Relaxed structures: Pb2CdSnTe4

In Pb2CdSnTe4, one Te atom in 16 (next to 1 Cd, 1 Pb and 4 Sn) was replaced by P, Cl or Bi. All runs used one cell of 32 atoms, in which the atoms and the lattice relaxed.

Pb2CdSnTe4 (P4mm), relaxed in HSE06 (our DFT code):
{"group": "P4mm", "cell": {"a": 4.527, "c": 12.659}, "sites": [["Cd", "1a", 0, 0, 0.25], ["Pb", "1a", 0, 0, 0.7523], ["Pb", "1b", 0.5, 0.5, 0.4975], ["Sn", "1b", 0.5, 0.5, 0.0077], ["Te", "1a", 0, 0, 0.0101], ["Te", "1a", 0, 0, 0.4853], ["Te", "1b", 0.5, 0.5, 0.2456], ["Te", "1b", 0.5, 0.5, 0.7516]]}

Pb2CdSnTe4 (P4mm), relaxed in LDA (CP2K):
{"group": "P4mm", "cell": {"a": 4.415, "c": 12.432}, "sites": [["Cd", "1a", 0, 0, 0.2495], ["Pb", "1a", 0, 0, 0.7492], ["Pb", "1b", 0.5, 0.5, 0.4989], ["Sn", "1b", 0.5, 0.5, 0.0051], ["Te", "1a", 0, 0, 0.0068], ["Te", "1a", 0, 0, 0.4902], ["Te", "1b", 0.5, 0.5, 0.2475], ["Te", "1b", 0.5, 0.5, 0.7529]]}

P substituting for Te (next to 1 Cd, 1 Pb and 4 Sn) in Pb2CdSnTe4 (P4mm), 1 in 16, relaxed in r2SCAN (our DFT code):
{"group": "I4mm", "cell": {"a": 9.01, "c": 25.329}, "sites": [["Cd", "2a", 0, 0, 0.3885], ["Cd", "2a", 0, 0, 0.8787], ["Cd", "4b", 0, 0.5, 0.3753], ["P", "2a", 0, 0, 0.4986], ["Pb", "2a", 0, 0, 0.1234], ["Pb", "2a", 0, 0, 0.6099], ["Pb", "4b", 0, 0.5, 0.1251], ["Pb", "8c", 0.2495, 0.2495, 0.2515], ["Sn", "8c", 0.2321, 0.2321, 0.4966], ["Te", "2a", 0, 0, 0.248], ["Te", "2a", 0, 0, 0.7663], ["Te", "2a", 0, 0, 0.9904], ["Te", "4b", 0, 0.5, 0.2567], ["Te", "4b", 0, 0.5, 0.4953], ["Te", "8c", 0.2389, 0.2389, 0.3769], ["Te", "8c", 0.2492, 0.2492, 0.6228]]}

P substituting for Te (next to 1 Cd, 1 Pb and 4 Sn) in Pb2CdSnTe4 (P4mm), 1 in 16, relaxed in PBEsol (our DFT code):
{"group": "I4mm", "cell": {"a": 8.881, "c": 24.972}, "sites": [["Cd", "2a", 0, 0, 0.3873], ["Cd", "2a", 0, 0, 0.8783], ["Cd", "4b", 0, 0.5, 0.3759], ["P", "2a", 0, 0, 0.498], ["Pb", "2a", 0, 0, 0.1235], ["Pb", "2a", 0, 0, 0.6108], ["Pb", "4b", 0, 0.5, 0.1258], ["Pb", "8c", 0.2497, 0.2497, 0.251], ["Sn", "8c", 0.2326, 0.2326, 0.4971], ["Te", "2a", 0, 0, 0.2503], ["Te", "2a", 0, 0, 0.7641], ["Te", "2a", 0, 0, 0.9918], ["Te", "4b", 0, 0.5, 0.2565], ["Te", "4b", 0, 0.5, 0.4957], ["Te", "8c", 0.2411, 0.2411, 0.3765], ["Te", "8c", 0.2495, 0.2495, 0.6224]]}

P substituting for Te (next to 1 Cd, 1 Pb and 4 Sn) in Pb2CdSnTe4 (P4mm), 1 in 16, relaxed in HSE06 (our DFT code):
{"group": "I4mm", "cell": {"a": 8.988, "c": 25.282}, "sites": [["Cd", "2a", 0, 0, 0.3896], ["Cd", "2a", 0, 0, 0.8789], ["Cd", "4b", 0, 0.5, 0.3752], ["P", "2a", 0, 0, 0.4994], ["Pb", "2a", 0, 0, 0.1229], ["Pb", "2a", 0, 0, 0.6104], ["Pb", "4b", 0, 0.5, 0.125], ["Pb", "8c", 0.2493, 0.2493, 0.2516], ["Sn", "8c", 0.2321, 0.2321, 0.4967], ["Te", "2a", 0, 0, 0.2466], ["Te", "2a", 0, 0, 0.767], ["Te", "2a", 0, 0, 0.9901], ["Te", "4b", 0, 0.5, 0.2565], ["Te", "4b", 0, 0.5, 0.4952], ["Te", "8c", 0.2377, 0.2377, 0.3768], ["Te", "8c", 0.2493, 0.2493, 0.6227]]}

P substituting for Te (next to 1 Cd, 1 Pb and 4 Sn) in Pb2CdSnTe4 (P4mm), 1 in 16, relaxed in LDA (CP2K):
{"group": "I4mm", "cell": {"a": 8.775, "c": 24.74}, "sites": [["Cd", "2a", 0, 0, 0.3855], ["Cd", "2a", 0, 0, 0.8769], ["Cd", "4b", 0, 0.5, 0.3756], ["P", "2a", 0, 0, 0.4987], ["Pb", "2a", 0, 0, 0.1233], ["Pb", "2a", 0, 0, 0.6113], ["Pb", "4b", 0, 0.5, 0.1258], ["Pb", "8c", 0.2498, 0.2498, 0.2508], ["Sn", "8c", 0.2334, 0.2334, 0.4977], ["Te", "2a", 0, 0, 0.2507], ["Te", "2a", 0, 0, 0.7602], ["Te", "2a", 0, 0, 0.9932], ["Te", "4b", 0, 0.5, 0.2551], ["Te", "4b", 0, 0.5, 0.4968], ["Te", "8c", 0.2435, 0.2435, 0.3765], ["Te", "8c", 0.2495, 0.2495, 0.6234]]}

Cl substituting for Te (next to 1 Cd, 1 Pb and 4 Sn) in Pb2CdSnTe4 (P4mm), 1 in 16, relaxed in r2SCAN (our DFT code):
{"group": "I4mm", "cell": {"a": 9.042, "c": 25.528}, "sites": [["Cd", "2a", 0, 0, 0.3751], ["Cd", "2a", 0, 0, 0.8738], ["Cd", "4b", 0, 0.5, 0.3747], ["Cl", "2a", 0, 0, 0.4958], ["Pb", "2a", 0, 0, 0.1275], ["Pb", "2a", 0, 0, 0.6275], ["Pb", "4b", 0, 0.5, 0.1246], ["Pb", "8c", 0.2494, 0.2494, 0.2506], ["Sn", "8c", 0.2463, 0.2463, 0.9958], ["Te", "2a", 0, 0, 0.2549], ["Te", "2a", 0, 0, 0.7518], ["Te", "2a", 0, 0, 0.9968], ["Te", "4b", 0, 0.5, 0.2567], ["Te", "4b", 0, 0.5, 0.4958], ["Te", "8c", 0.2473, 0.2473, 0.3777], ["Te", "8c", 0.2499, 0.2499, 0.1242]]}

Cl substituting for Te (next to 1 Cd, 1 Pb and 4 Sn) in Pb2CdSnTe4 (P4mm), 1 in 16, relaxed in PBEsol (our DFT code):
{"group": "I4mm", "cell": {"a": 8.913, "c": 25.165}, "sites": [["Cd", "2a", 0, 0, 0.3731], ["Cd", "2a", 0, 0, 0.874], ["Cd", "4b", 0, 0.5, 0.376], ["Cl", "2a", 0, 0, 0.4985], ["Pb", "2a", 0, 0, 0.126], ["Pb", "2a", 0, 0, 0.6267], ["Pb", "4b", 0, 0.5, 0.1263], ["Pb", "8c", 0.2495, 0.2495, 0.2509], ["Sn", "8c", 0.2486, 0.2486, 0.9971], ["Te", "2a", 0, 0, 0.2531], ["Te", "2a", 0, 0, 0.7524], ["Te", "2a", 0, 0, 0.9954], ["Te", "4b", 0, 0.5, 0.2567], ["Te", "4b", 0, 0.5, 0.4962], ["Te", "8c", 0.2466, 0.2466, 0.3767], ["Te", "8c", 0.2499, 0.2499, 0.1228]]}

Cl substituting for Te (next to 1 Cd, 1 Pb and 4 Sn) in Pb2CdSnTe4 (P4mm), 1 in 16, relaxed in HSE06 (our DFT code):
{"group": "I4mm", "cell": {"a": 9.024, "c": 25.514}, "sites": [["Cd", "2a", 0, 0, 0.3723], ["Cd", "2a", 0, 0, 0.8736], ["Cd", "4b", 0, 0.5, 0.3745], ["Cl", "2a", 0, 0, 0.4994], ["Pb", "2a", 0, 0, 0.1264], ["Pb", "2a", 0, 0, 0.6277], ["Pb", "4b", 0, 0.5, 0.1245], ["Pb", "8c", 0.2495, 0.2495, 0.2504], ["Sn", "8c", 0.247, 0.247, 0.9958], ["Te", "2a", 0, 0, 0.2537], ["Te", "2a", 0, 0, 0.752], ["Te", "2a", 0, 0, 0.9967], ["Te", "4b", 0, 0.5, 0.2566], ["Te", "4b", 0, 0.5, 0.4959], ["Te", "8c", 0.2468, 0.2468, 0.3779], ["Te", "8c", 0.2498, 0.2498, 0.1247]]}

Cl substituting for Te (next to 1 Cd, 1 Pb and 4 Sn) in Pb2CdSnTe4 (P4mm), 1 in 16, relaxed in LDA (CP2K):
{"group": "I4mm", "cell": {"a": 8.812, "c": 24.945}, "sites": [["Cd", "2a", 0, 0, 0.3743], ["Cd", "2a", 0, 0, 0.8747], ["Cd", "4b", 0, 0.5, 0.3756], ["Cl", "2a", 0, 0, 0.4974], ["Pb", "2a", 0, 0, 0.1267], ["Pb", "2a", 0, 0, 0.627], ["Pb", "4b", 0, 0.5, 0.1263], ["Pb", "8c", 0.2495, 0.2495, 0.251], ["Sn", "8c", 0.2493, 0.2493, 0.9979], ["Te", "2a", 0, 0, 0.2527], ["Te", "2a", 0, 0, 0.7508], ["Te", "2a", 0, 0, 0.9968], ["Te", "4b", 0, 0.5, 0.2551], ["Te", "4b", 0, 0.5, 0.4968], ["Te", "8c", 0.2474, 0.2474, 0.3762], ["Te", "8c", 0.25, 0.25, 0.1229]]}

Bi substituting for Te (next to 1 Cd, 1 Pb and 4 Sn) in Pb2CdSnTe4 (P4mm), 1 in 16, relaxed in r2SCAN (our DFT code):
{"group": "I4mm", "cell": {"a": 9.068, "c": 25.418}, "sites": [["Bi", "2a", 0, 0, 0.4896], ["Cd", "2a", 0, 0, 0.3747], ["Cd", "2a", 0, 0, 0.8722], ["Cd", "4b", 0, 0.5, 0.3757], ["Pb", "2a", 0, 0, 0.1233], ["Pb", "2a", 0, 0, 0.6233], ["Pb", "4b", 0, 0.5, 0.1244], ["Pb", "8c", 0.2494, 0.2494, 0.7512], ["Sn", "8c", 0.2493, 0.2493, 0.4958], ["Te", "2a", 0, 0, 0.0001], ["Te", "2a", 0, 0, 0.2621], ["Te", "2a", 0, 0, 0.75], ["Te", "4b", 0, 0.5, 0.258], ["Te", "4b", 0, 0.5, 0.496], ["Te", "8c", 0.2385, 0.2385, 0.8777], ["Te", "8c", 0.2498, 0.2498, 0.1245]]}

Bi substituting for Te (next to 1 Cd, 1 Pb and 4 Sn) in Pb2CdSnTe4 (P4mm), 1 in 16, relaxed in PBEsol (our DFT code):
{"group": "I4mm", "cell": {"a": 8.934, "c": 25.081}, "sites": [["Bi", "2a", 0, 0, 0.4883], ["Cd", "2a", 0, 0, 0.3722], ["Cd", "2a", 0, 0, 0.8722], ["Cd", "4b", 0, 0.5, 0.3772], ["Pb", "2a", 0, 0, 0.1243], ["Pb", "2a", 0, 0, 0.6213], ["Pb", "4b", 0, 0.5, 0.1266], ["Pb", "8c", 0.2491, 0.2491, 0.7513], ["Sn", "8c", 0.2498, 0.2498, 0.4973], ["Te", "2a", 0, 0, 0.2583], ["Te", "2a", 0, 0, 0.7488], ["Te", "2a", 0, 0, 0.9987], ["Te", "4b", 0, 0.5, 0.258], ["Te", "4b", 0, 0.5, 0.4972], ["Te", "8c", 0.2407, 0.2407, 0.8772], ["Te", "8c", 0.2498, 0.2498, 0.1236]]}

Bi substituting for Te (next to 1 Cd, 1 Pb and 4 Sn) in Pb2CdSnTe4 (P4mm), 1 in 16, relaxed in HSE06 (our DFT code):
{"group": "I4mm", "cell": {"a": 9.047, "c": 25.367}, "sites": [["Bi", "2a", 0, 0, 0.4895], ["Cd", "2a", 0, 0, 0.3747], ["Cd", "2a", 0, 0, 0.8711], ["Cd", "4b", 0, 0.5, 0.3756], ["Pb", "2a", 0, 0, 0.1233], ["Pb", "2a", 0, 0, 0.623], ["Pb", "4b", 0, 0.5, 0.1243], ["Pb", "8c", 0.2494, 0.2494, 0.7512], ["Sn", "8c", 0.2497, 0.2497, 0.4959], ["Te", "2a", 0, 0, 0.0006], ["Te", "2a", 0, 0, 0.2623], ["Te", "2a", 0, 0, 0.7494], ["Te", "4b", 0, 0.5, 0.258], ["Te", "4b", 0, 0.5, 0.496], ["Te", "8c", 0.2376, 0.2376, 0.8779], ["Te", "8c", 0.2498, 0.2498, 0.1246]]}

Bi substituting for Te (next to 1 Cd, 1 Pb and 4 Sn) in Pb2CdSnTe4 (P4mm), 1 in 16, relaxed in LDA (CP2K):
{"group": "I4mm", "cell": {"a": 8.826, "c": 24.867}, "sites": [["Bi", "2a", 0, 0, 0.4908], ["Cd", "2a", 0, 0, 0.3729], ["Cd", "2a", 0, 0, 0.8721], ["Cd", "4b", 0, 0.5, 0.3764], ["Pb", "2a", 0, 0, 0.1241], ["Pb", "2a", 0, 0, 0.6211], ["Pb", "4b", 0, 0.5, 0.1264], ["Pb", "8c", 0.2493, 0.2493, 0.7509], ["Sn", "8c", 0.249, 0.249, 0.4977], ["Te", "2a", 0, 0, 0.2568], ["Te", "2a", 0, 0, 0.7491], ["Te", "2a", 0, 0, 0.999], ["Te", "4b", 0, 0.5, 0.2562], ["Te", "4b", 0, 0.5, 0.4981], ["Te", "8c", 0.2431, 0.2431, 0.877], ["Te", "8c", 0.2498, 0.2498, 0.1244]]}
